Relaxed structures: Pb2GeSi5

A uniaxial stress strained Pb2GeSi5 along [001]. Positive strain is tensile. Indices refer to the conventional cell of the ordered crystal (Cmm2). On the tetragonal axes of the simpler crystal in which Si and Ge aren't told apart, [001] is of the type <001>. The atoms and the rest of the lattice relaxed, so that the only stress is the imposed one.

Pb2GeSi5 (Cmm2), relaxed in PBE (Quantum ESPRESSO):
{"group": "Cmm2", "cell": {"a": 8.224, "b": 8.268, "c": 5.977}, "sites": [["Ge", "2a", 0, 0, 0.9669], ["Pb", "4d", 0.247, 0.5, 0.2534], ["Si", "2b", 0, 0.5, 0.9657], ["Si", "4c", 0.25, 0.25, 0.5329], ["Si", "4e", 0, 0.2531, 0.7474]]}

Pb2GeSi5 (Cmm2), relaxed in LDA (VASP):
{"group": "Cmm2", "cell": {"a": 8.118, "b": 8.16, "c": 5.894}, "sites": [["Ge", "2a", 0, 0, 0.9668], ["Pb", "4d", 0.2475, 0.5, 0.2526], ["Si", "2b", 0, 0.5, 0.9644], ["Si", "4c", 0.25, 0.25, 0.534], ["Si", "4e", 0, 0.2526, 0.7478]]}

Pb2GeSi5 (Cmm2), -0.8% uniaxial strain along [001], relaxed in PBE (Quantum ESPRESSO):
{"group": "Cmm2", "cell": {"a": 8.243, "b": 8.288, "c": 5.929}, "sites": [["Ge", "2a", 0, 0, 0.9669], ["Pb", "4d", 0.2469, 0.5, 0.2535], ["Si", "2b", 0, 0.5, 0.9656], ["Si", "4c", 0.25, 0.25, 0.5328], ["Si", "4e", 0, 0.2531, 0.7475]]}

Pb2GeSi5 (Cmm2), +0.8% uniaxial strain along [001], relaxed in PBE (Quantum ESPRESSO):
{"group": "Cmm2", "cell": {"a": 8.206, "b": 8.249, "c": 6.025}, "sites": [["Ge", "2a", 0, 0, 0.967], ["Pb", "4d", 0.2469, 0.5, 0.2533], ["Si", "2b", 0, 0.5, 0.9657], ["Si", "4c", 0.25, 0.25, 0.5329], ["Si", "4e", 0, 0.2531, 0.7474]]}

Pb2GeSi5 (Cmm2), +1.6% uniaxial strain along [001], relaxed in PBE (Quantum ESPRESSO):
{"group": "Cmm2", "cell": {"a": 8.187, "b": 8.23, "c": 6.073}, "sites": [["Ge", "2a", 0, 0, 0.9665], ["Pb", "4d", 0.2472, 0.5, 0.2534], ["Si", "2b", 0, 0.5, 0.966], ["Si", "4c", 0.25, 0.25, 0.533], ["Si", "4e", 0, 0.2533, 0.7474]]}

Pb2GeSi5 (Cmm2), +1.6% uniaxial strain along [001], relaxed in LDA (VASP):
{"group": "Cmm2", "cell": {"a": 8.079, "b": 8.12, "c": 5.988}, "sites": [["Ge", "2a", 0, 0, 0.9669], ["Pb", "4d", 0.2475, 0.5, 0.2525], ["Si", "2b", 0, 0.5, 0.9646], ["Si", "4c", 0.25, 0.25, 0.5339], ["Si", "4e", 0, 0.2527, 0.7477]]}

Pb2GeSi5 (Cmm2), +1.6% uniaxial strain along [001], other dimensions held, relaxed in PBE (Quantum ESPRESSO):
{"group": "Cmm2", "cell": {"a": 8.224, "b": 8.268, "c": 6.073}, "sites": [["Ge", "2a", 0, 0, 0.9666], ["Pb", "4d", 0.2472, 0.5, 0.2534], ["Si", "2b", 0, 0.5, 0.966], ["Si", "4c", 0.25, 0.25, 0.5329], ["Si", "4e", 0, 0.2533, 0.7474]]}
